Cubic Cs2MnI6 from first principles

Cs2MnI6 was modelled from K2MnCl6 (Fm-3m) by replacing Cl by I, then replacing K by Cs.

Our DFT code relaxed the cell in r2SCAN, with our DFT code's soft PAW datasets, plane waves to 500 eV, Gaussian smearing of 0.1 eV. A copy was also relaxed with PBEsol (our DFT code) and the machine-learned potential SevenNet-l3i5.

Computing times, on virtual CPUs of a shared Intel Xeon server
Method | k-points | One run
r2SCAN (our DFT code) | 5×5×5 | 86 s on 2 CPUs
r2SCAN (GPAW) | 5×5×5 | not given
PBEsol (our DFT code) | 5×5×5 | 92 s on 1 CPU
r2SCAN (our DFT code, second run) | 5×5×5 | 71 s on 1 CPU
MS1 (VASP) | 5×5×5 | not given
HSEsol (our DFT code) | 3×3×3 | 94 s on 4 CPUs
HSE06 (our DFT code) | 5×5×5 | 78 s on 16 CPUs
SevenNet-l3i5 | n/a | under 1 s on 1 CPU
PBEsol+DMFT (w2dynamics) | 6×6×6 | not given
One run is the wall time to compute the 9-atom cell from scratch, at fixed geometry with those k-points, plus any analysis of its bands, orbitals and charges, which differs between methods. DMFT's k-points and times are for primitive cells, which can have fewer atoms, and one run covers its bands and all the iterations of its loop.

The formation energy's elemental references include the I2 molecule and antiferromagnetic fcc Mn. Bulk Cs2MnI6 was computed with parallel spins. At its relaxed geometry under PBEsol, the lower of two antiparallel starts ends within 15 meV per magnetic atom, so the true order is left open.

The crystal is cubic (Fm-3m). Its primitive cell in fractional coordinates:
a, b, c = 8.146, 8.146, 8.146 Å; α, β, γ = 60°, 60°, 60°
I 0.7628 0.2372 0.2372
I 0.2372 0.7628 0.7628
I 0.2372 0.7628 0.2372
I 0.7628 0.2372 0.7628
I 0.2372 0.2372 0.7628
I 0.7628 0.7628 0.2372
Cs 0.25 0.25 0.25
Cs 0.75 0.75 0.75
Mn 0 0 0

Mn has 6 I at 2.73 Å.

At 0 K, PBEsol finds no imaginary vibration at the zone centre.

Property | r2SCAN | PBEsol | SevenNet-l3i5
Formation energy (eV/atom) | −1.242 | −1.083 | −1.004
Spin moment per atom (μB) | 0.34 | 0.34 | n/a
Volume per atom (Å³) | 42.48 | 38.95 | 44.75
Bulk modulus (GPa) | n/a | 12 | 5
Shear modulus (GPa) | n/a | 5 | 2

It has no band gap in r2SCAN. It has none in HSE06 either. MS1 typically makes a semiconductor's gap 0.6 eV too narrow. MS1 in the program VASP disagrees on the band gap, giving 0.41 eV. Dynamical mean-field theory (PBEsol+DMFT in w2dynamics; U = 6.8 eV and J = 0.76 eV on Mn d; a static U of 3 eV on I p) describes the paramagnet at 600 K. Such results depend on U and J, and a gap is typically 0.6 eV off. The paramagnet is an insulator, whose states are 1% Mn d just below the gap and 21% just above. It has a gap of about 0.5 eV and unscreened d moments of up to 3.8 μB.